Computed properties of Al7PAs6 (R3)

Al7PAs6 was modelled from In7PAs6 (R3; itself made from InAs by substitution) by replacing In by Al.

Method
Structure relaxed by r2SCAN in our DFT code. Also run on that structure: the hybrid PBE0 (VASP). Relaxed separately: PBEsol (our DFT code).

Computing times, on virtual CPUs of a shared Intel Xeon (Granite Rapids) server
Method | k-points | One run
r2SCAN (our DFT code) | 4×4×4 | 2.3 min on 1 CPU
r2SCAN (VASP) | 4×4×4 | not given
PBEsol (our DFT code) | 4×4×4 | 78 s on 1 CPU
r2SCAN+D3(BJ) (our DFT code) | 4×4×4 | 49 s on 1 CPU
PBE0 (VASP) | 2×2×2 | not given
One run is the wall time to compute the 14-atom cell from scratch, at fixed geometry with those k-points, plus any analysis of its bands, orbitals and charges, which differs between methods.

The formation energy's elemental references include orthorhombic P.

Properties
Property | r2SCAN | PBE0 | PBEsol
Band gap (eV) | 1.82 | 2.83 | 1.35
Formation energy (eV/atom) | −0.649 | n/a | −0.457
Volume per atom (Å³) | 22.53 | n/a | 22.48
Bulk modulus (GPa) | n/a | n/a | 74

In r2SCAN the gap is indirect; the valence edge is mainly As p; the conduction edge is mainly Al p and As s.

Stability
At 0 K, PBEsol finds no imaginary vibration at the zone centre.

Structure
The crystal is trigonal (R3). Its primitive cell in fractional coordinates:
a, b, c = 6.918, 6.918, 6.918 Å; α, β, γ = 99.59°, 99.59°, 99.59°
P 0.0001 0.0001 0.0001
As 0.2832 0.1417 0.57
As 0.57 0.2832 0.1417
As 0.8584 0.4297 0.7168
As 0.1417 0.57 0.2832
As 0.4297 0.7168 0.8584
As 0.7168 0.8584 0.4297
Al 0.2439 0.2439 0.2439
Al 0.5344 0.393 0.8205
Al 0.8205 0.5344 0.393
Al 0.1059 0.6869 0.9654
Al 0.393 0.8205 0.5344
Al 0.6869 0.9654 0.1059
Al 0.9654 0.1059 0.6869